Relaxed structures: PdNi3

A uniaxial stress strained PdNi3 along [001]. Positive strain is tensile. Indices refer to the conventional cell of the ordered crystal (Cmmm). On the cubic axes of the simpler crystal in which Ni and Pd aren't told apart, [001] is of the type <110>. The atoms and the rest of the lattice relaxed, so that the only stress is the imposed one.

PdNi3 (Cmmm), spin-polarized, relaxed in PBE (VASP):
{"group": "Cmmm", "cell": {"a": 5.15, "b": 7.203, "c": 2.62}, "sites": [["Ni", "2a", 0, 0, 0], ["Ni", "4f", 0.25, 0.25, 0.5], ["Pd", "2b", 0, 0.5, 0]]}

PdNi3 (Cmmm), -1% uniaxial strain along [001], spin-polarized, relaxed in PBE (VASP):
{"group": "Cmmm", "cell": {"a": 5.15, "b": 7.248, "c": 2.594}, "sites": [["Ni", "2a", 0, 0, 0], ["Ni", "4f", 0.25, 0.25, 0.5], ["Pd", "2b", 0, 0.5, 0]]}

PdNi3 (Cmmm), -0.5% uniaxial strain along [001], spin-polarized, relaxed in PBE (VASP):
{"group": "Cmmm", "cell": {"a": 5.15, "b": 7.226, "c": 2.607}, "sites": [["Ni", "2a", 0, 0, 0], ["Ni", "4f", 0.25, 0.25, 0.5], ["Pd", "2b", 0, 0.5, 0]]}

PdNi3 (Cmmm), +0.5% uniaxial strain along [001], spin-polarized, relaxed in PBE (VASP):
{"group": "Cmmm", "cell": {"a": 5.15, "b": 7.18, "c": 2.633}, "sites": [["Ni", "2a", 0, 0, 0], ["Ni", "4f", 0.25, 0.25, 0.5], ["Pd", "2b", 0, 0.5, 0]]}

PdNi3 (Cmmm), +1% uniaxial strain along [001], spin-polarized, relaxed in PBE (VASP):
{"group": "Cmmm", "cell": {"a": 5.15, "b": 7.157, "c": 2.646}, "sites": [["Ni", "2a", 0, 0, 0], ["Ni", "4f", 0.25, 0.25, 0.5], ["Pd", "2b", 0, 0.5, 0]]}

PdNi3 (Cmmm), +1% uniaxial strain along [001], other dimensions held, spin-polarized, relaxed in PBE (VASP):
{"group": "Cmmm", "cell": {"a": 5.15, "b": 7.203, "c": 2.646}, "sites": [["Ni", "2a", 0, 0, 0], ["Ni", "4f", 0.25, 0.25, 0.5], ["Pd", "2b", 0, 0.5, 0]]}
